Relaxed structures: Ag

Superlattices of Ag and Pd were built with (001) interfaces. Each has n planes of Ag and then n of Pd, and n was varied. Each stands free: its atoms and lattice relaxed, so the two kinds of layer share one in-plane lattice. The two pure crystals are given unstrained, in the same structure.

Ag (Fm-3m), relaxed in SG4 (VASP):
{"group": "Fm-3m", "cell": {"a": 4.055}, "sites": [["Ag", "4a", 0, 0, 0]]}

AgPd (P4/mmm), 1 + 1 superlattice, relaxed in r2SCAN (our DFT code):
{"group": "P4/mmm", "cell": {"a": 2.816, "c": 4.034}, "sites": [["Ag", "1d", 0.5, 0.5, 0.5], ["Pd", "1a", 0, 0, 0]]}

AgPd (P4/mmm), 1 + 1 superlattice, relaxed in PBEsol (our DFT code):
{"group": "P4/mmm", "cell": {"a": 2.782, "c": 4.008}, "sites": [["Ag", "1d", 0.5, 0.5, 0.5], ["Pd", "1a", 0, 0, 0]]}

AgPd (P4/mmm), 1 + 1 superlattice, relaxed in SG4 (VASP):
{"group": "P4/mmm", "cell": {"a": 2.781, "c": 4.007}, "sites": [["Ag", "1d", 0.5, 0.5, 0.5], ["Pd", "1a", 0, 0, 0]]}

AgPd (P4/mmm), 1 + 1 superlattice, relaxed in r2SCAN+rVV10 (our DFT code):
{"group": "P4/mmm", "cell": {"a": 2.799, "c": 4.013}, "sites": [["Ag", "1d", 0.5, 0.5, 0.5], ["Pd", "1a", 0, 0, 0]]}

AgPd (P4/mmm), 1 + 1 superlattice, relaxed in AM05 (SIESTA):
{"group": "P4/mmm", "cell": {"a": 2.781, "c": 4.018}, "sites": [["Ag", "1d", 0.5, 0.5, 0.5], ["Pd", "1a", 0, 0, 0]]}

AgPd (P4/nmm), 2 + 2 superlattice, relaxed in r2SCAN (our DFT code):
{"group": "P4/nmm", "origin": 2, "cell": {"a": 2.826, "c": 8.009}, "sites": [["Ag", "2c", 0.25, 0.25, 0.6314], ["Pd", "2c", 0.25, 0.25, 0.12]]}

AgPd (P4/nmm), 2 + 2 superlattice, relaxed in PBEsol (our DFT code):
{"group": "P4/nmm", "origin": 2, "cell": {"a": 2.791, "c": 7.964}, "sites": [["Ag", "2c", 0.25, 0.25, 0.6307], ["Pd", "2c", 0.25, 0.25, 0.1198]]}

AgPd (P4/nmm), 2 + 2 superlattice, relaxed in SG4 (VASP):
{"group": "P4/nmm", "origin": 2, "cell": {"a": 2.79, "c": 7.963}, "sites": [["Ag", "2c", 0.25, 0.25, 0.6308], ["Pd", "2c", 0.25, 0.25, 0.1197]]}

AgPd (P4/nmm), 2 + 2 superlattice, relaxed in r2SCAN+rVV10 (our DFT code):
{"group": "P4/nmm", "origin": 2, "cell": {"a": 2.808, "c": 7.975}, "sites": [["Ag", "2c", 0.25, 0.25, 0.6309], ["Pd", "2c", 0.25, 0.25, 0.1202]]}

AgPd (P4/mmm), 3 + 3 superlattice, relaxed in r2SCAN (our DFT code):
{"group": "P4/mmm", "cell": {"a": 2.82, "c": 12.077}, "sites": [["Ag", "1b", 0, 0, 0.5], ["Ag", "2h", 0.5, 0.5, 0.3247], ["Pd", "1c", 0.5, 0.5, 0], ["Pd", "2g", 0, 0, 0.1591]]}

AgPd (P4/mmm), 3 + 3 superlattice, relaxed in PBEsol (our DFT code):
{"group": "P4/mmm", "cell": {"a": 2.792, "c": 11.95}, "sites": [["Ag", "1b", 0, 0, 0.5], ["Ag", "2h", 0.5, 0.5, 0.3255], ["Pd", "1c", 0.5, 0.5, 0], ["Pd", "2g", 0, 0, 0.1592]]}

AgPd (P4/mmm), 3 + 3 superlattice, relaxed in SG4 (VASP):
{"group": "P4/mmm", "cell": {"a": 2.792, "c": 11.944}, "sites": [["Ag", "1b", 0, 0, 0.5], ["Ag", "2h", 0.5, 0.5, 0.3254], ["Pd", "1c", 0.5, 0.5, 0], ["Pd", "2g", 0, 0, 0.159]]}

AgPd (P4/mmm), 3 + 3 superlattice, relaxed in r2SCAN+rVV10 (our DFT code):
{"group": "P4/mmm", "cell": {"a": 2.805, "c": 12.001}, "sites": [["Ag", "1b", 0, 0, 0.5], ["Ag", "2h", 0.5, 0.5, 0.3252], ["Pd", "1c", 0.5, 0.5, 0], ["Pd", "2g", 0, 0, 0.1594]]}

AgPd (P4/nmm), 4 + 4 superlattice, relaxed in r2SCAN (our DFT code):
{"group": "P4/nmm", "origin": 2, "cell": {"a": 2.827, "c": 16.042}, "sites": [["Ag", "2c", 0.25, 0.25, 0.4339], ["Ag", "2c", 0.25, 0.25, 0.6979], ["Pd", "2c", 0.25, 0.25, 0.1776], ["Pd", "2c", 0.25, 0.25, 0.9411]]}

AgPd (P4/nmm), 4 + 4 superlattice, relaxed in PBEsol (our DFT code):
{"group": "P4/nmm", "origin": 2, "cell": {"a": 2.796, "c": 15.908}, "sites": [["Ag", "2c", 0.25, 0.25, 0.4342], ["Ag", "2c", 0.25, 0.25, 0.6969], ["Pd", "2c", 0.25, 0.25, 0.1782], ["Pd", "2c", 0.25, 0.25, 0.9408]]}

AgPd (P4/nmm), 4 + 4 superlattice, relaxed in SG4 (VASP):
{"group": "P4/nmm", "origin": 2, "cell": {"a": 2.796, "c": 15.893}, "sites": [["Ag", "2c", 0.25, 0.25, 0.4342], ["Ag", "2c", 0.25, 0.25, 0.697], ["Pd", "2c", 0.25, 0.25, 0.178], ["Pd", "2c", 0.25, 0.25, 0.9409]]}

AgPd (P4/nmm), 4 + 4 superlattice, relaxed in r2SCAN+rVV10 (our DFT code):
{"group": "P4/nmm", "origin": 2, "cell": {"a": 2.811, "c": 15.953}, "sites": [["Ag", "2c", 0.25, 0.25, 0.434], ["Ag", "2c", 0.25, 0.25, 0.6973], ["Pd", "2c", 0.25, 0.25, 0.1781], ["Pd", "2c", 0.25, 0.25, 0.9409]]}
